Relaxed structures: Pd2In3

The outermost plane of In on both faces of a (100) film of Pd2In3 was replaced by Mg, Sn or Tl. The film has 15 atoms in its cell. They relaxed, at the in-plane lattice that an earlier step gave it.

A (100) film of Pd2In3, about 11 Å thick, relaxed in PBEsol:
15
Lattice="7.2821 0 0 0 3.5726 0 0 0 22.5292" pbc="T T F"
In 2.628 1.786 6.428
Pd 4.723 0 6.806
In 0.102 0 7.163
Pd 2.553 0 8.739
In 4.809 1.786 8.786
In 0.985 1.786 10.005
Pd 6.184 0 10.329
In 3.641 0 11.265
Pd 1.098 0 12.2
In 6.297 1.786 12.525
In 2.473 1.786 13.744
Pd 4.729 0 13.791
In 7.18 0 15.366
Pd 2.559 0 15.723
In 4.654 1.786 16.101

A (100) film of Pd2In3, about 11 Å thick, relaxed in r2SCAN:
15
Lattice="7.2821 0 0 0 3.5726 0 0 0 22.5292" pbc="T T F"
In 2.723 1.786 6.337
Pd 4.812 0 6.754
In 0.201 0 6.96
Pd 2.567 0 8.706
In 4.839 1.786 8.746
In 0.967 1.786 9.958
Pd 6.167 0 10.347
In 3.641 0 11.265
Pd 1.115 0 12.182
In 6.315 1.786 12.572
Pd 4.715 0 13.823
In 2.443 1.786 13.783
In 7.081 0 15.569
Pd 2.47 0 15.775
In 4.559 1.786 16.192

A (100) film of Pd2In3, about 11 Å thick, with Mg for the outermost In, relaxed in PBEsol:
15
Lattice="7.2821 0 0 0 3.5726 0 0 0 22.6739" pbc="T T F"
Mg 2.688 1.786 6.728
Pd 4.73 0 6.921
In 0.046 0 7.444
Pd 2.526 0 8.741
In 4.793 1.786 8.893
In 1.039 1.786 10.135
Pd 6.211 0 10.356
In 3.641 0 11.337
Pd 1.071 0 12.318
In 6.243 1.786 12.539
In 2.489 1.786 13.781
Pd 4.756 0 13.933
In 7.236 0 15.23
Pd 2.552 0 15.753
Mg 4.594 1.786 15.946

A (100) film of Pd2In3, about 11 Å thick, with Mg for the outermost In, relaxed in r2SCAN:
15
Lattice="7.2821 0 0 0 3.5726 0 0 0 22.6739" pbc="T T F"
Mg 2.662 1.786 6.698
Pd 4.718 0 6.846
In 0.049 0 7.364
Pd 2.522 0 8.724
In 4.802 1.786 8.833
In 1.034 1.786 10.129
Pd 6.2 0 10.332
In 3.641 0 11.337
Pd 1.082 0 12.342
In 6.248 1.786 12.545
In 2.481 1.786 13.84
Pd 4.761 0 13.95
In 7.233 0 15.31
Pd 2.564 0 15.828
Mg 4.62 1.786 15.976

A (100) film of Pd2In3, about 11 Å thick, with Sn for the outermost In, relaxed in PBEsol:
15
Lattice="7.2821 0 0 0 3.5726 0 0 0 22.6739" pbc="T T F"
Sn 2.674 1.786 6.502
Pd 4.736 0 6.892
In 0.109 0 7.273
Pd 2.554 0 8.777
In 4.81 1.786 8.873
In 1.018 1.786 10.092
Pd 6.2 0 10.388
In 3.641 0 11.337
Pd 1.082 0 12.285
In 6.264 1.786 12.582
In 2.472 1.786 13.801
Pd 4.728 0 13.897
In 7.173 0 15.401
Pd 2.546 0 15.782
Sn 4.608 1.786 16.172

A (100) film of Pd2In3, about 11 Å thick, with Sn for the outermost In, relaxed in r2SCAN:
15
Lattice="7.2821 0 0 0 3.5726 0 0 0 22.6739" pbc="T T F"
Sn 2.735 1.786 6.439
Pd 4.799 0 6.838
In 0.185 0 7.092
Pd 2.563 0 8.741
In 4.842 1.786 8.829
In 1.007 1.786 10.059
Pd 6.185 0 10.395
In 3.641 0 11.337
Pd 1.097 0 12.278
In 6.275 1.786 12.615
In 2.44 1.786 13.845
Pd 4.719 0 13.933
In 7.097 0 15.582
Pd 2.483 0 15.836
Sn 4.547 1.786 16.235

A (100) film of Pd2In3, about 11 Å thick, with Tl for the outermost In, relaxed in PBEsol:
15
Lattice="7.2821 0 0 0 3.5726 0 0 0 22.6739" pbc="T T F"
Tl 2.637 1.786 6.193
Pd 4.814 0 6.917
In 0.128 0 7.389
Pd 2.559 0 8.801
In 4.743 1.786 8.872
In 1.01 1.786 10.096
Pd 6.185 0 10.393
In 3.641 0 11.337
Pd 1.097 0 12.281
In 6.272 1.786 12.578
In 2.54 1.786 13.802
Pd 4.723 0 13.873
In 7.154 0 15.285
Pd 2.468 0 15.757
Tl 4.645 1.786 16.481

A (100) film of Pd2In3, about 11 Å thick, with Tl for the outermost In, relaxed in r2SCAN:
15
Lattice="7.2821 0 0 0 3.5726 0 0 0 22.6739" pbc="T T F"
Tl 2.711 1.786 6.048
Pd 4.877 0 6.863
In 0.199 0 7.272
Pd 2.562 0 8.781
In 4.749 1.786 8.824
In 0.998 1.786 10.073
Pd 6.172 0 10.386
In 3.641 0 11.337
Pd 1.11 0 12.288
In 6.284 1.786 12.601
In 2.533 1.786 13.85
Pd 4.72 0 13.893
In 7.083 0 15.402
Pd 2.405 0 15.811
Tl 4.571 1.786 16.626
